Relaxed structures: MgTe

In MgTe, every Mg atom was replaced by Ca or Mn. Each began in the structure of MgTe, and the atoms and the lattice relaxed within its symmetry.

MgTe (F-43m), relaxed in optB88-vdW (VASP):
{"group": "F-43m", "cell": {"a": 6.475}, "sites": [["Mg", "4a", 0, 0, 0], ["Te", "4c", 0.25, 0.25, 0.25]]}

MgTe (F-43m), relaxed in TPSS (VASP):
{"group": "F-43m", "cell": {"a": 6.502}, "sites": [["Mg", "4a", 0, 0, 0], ["Te", "4c", 0.25, 0.25, 0.25]]}

CaTe (F-43m), relaxed in HSE06 (our DFT code):
{"group": "F-43m", "cell": {"a": 7.094}, "sites": [["Ca", "4a", 0, 0, 0], ["Te", "4c", 0.25, 0.25, 0.25]]}

CaTe (F-43m), relaxed in optB88-vdW (VASP):
{"group": "F-43m", "cell": {"a": 7.055}, "sites": [["Ca", "4a", 0, 0, 0], ["Te", "4c", 0.25, 0.25, 0.25]]}

CaTe (F-43m), relaxed in TM (VASP):
{"group": "F-43m", "cell": {"a": 7.042}, "sites": [["Ca", "4a", 0, 0, 0], ["Te", "4c", 0.25, 0.25, 0.25]]}

CaTe (F-43m), relaxed in TPSS (VASP):
{"group": "F-43m", "cell": {"a": 7.119}, "sites": [["Ca", "4a", 0, 0, 0], ["Te", "4c", 0.25, 0.25, 0.25]]}

MnTe (F-43m), spin-polarized, not the ground state, relaxed in optB88-vdW (VASP):
{"group": "F-43m", "cell": {"a": 6.326}, "sites": [["Mn", "4a", 0, 0, 0], ["Te", "4c", 0.25, 0.25, 0.25]]}

MnTe (F-43m), spin-polarized, not the ground state, relaxed in TPSS (VASP):
{"group": "F-43m", "cell": {"a": 6.377}, "sites": [["Mn", "4a", 0, 0, 0], ["Te", "4c", 0.25, 0.25, 0.25]]}

MnTe (F-43m), held on the lattice of MgTe, spin-polarized, relaxed in HSE06 (our DFT code):
{"group": "F-43m", "cell": {"a": 6.463}, "sites": [["Mn", "4a", 0, 0, 0], ["Te", "4c", 0.25, 0.25, 0.25]]}

MnTe (F-43m), held on the lattice of MgTe, spin-polarized, relaxed in PBEsol (GPAW):
{"group": "F-43m", "cell": {"a": 6.436}, "sites": [["Mn", "4a", 0, 0, 0], ["Te", "4c", 0.25, 0.25, 0.25]]}

MnTe (F-43m), held on the lattice of MgTe, spin-polarized, relaxed in r2SCAN (our DFT code):
{"group": "F-43m", "cell": {"a": 6.466}, "sites": [["Mn", "4a", 0, 0, 0], ["Te", "4c", 0.25, 0.25, 0.25]]}

MnTe (F-43m), held on the lattice of MgTe, spin-polarized, relaxed in optB88-vdW (VASP):
{"group": "F-43m", "cell": {"a": 6.475}, "sites": [["Mn", "4a", 0, 0, 0], ["Te", "4c", 0.25, 0.25, 0.25]]}

MnTe (F-43m), held on the lattice of MgTe, spin-polarized, relaxed in TM (VASP):
{"group": "F-43m", "cell": {"a": 6.424}, "sites": [["Mn", "4a", 0, 0, 0], ["Te", "4c", 0.25, 0.25, 0.25]]}

MnTe (F-43m), held on the lattice of MgTe, spin-polarized, relaxed in TPSS (VASP):
{"group": "F-43m", "cell": {"a": 6.503}, "sites": [["Mn", "4a", 0, 0, 0], ["Te", "4c", 0.25, 0.25, 0.25]]}
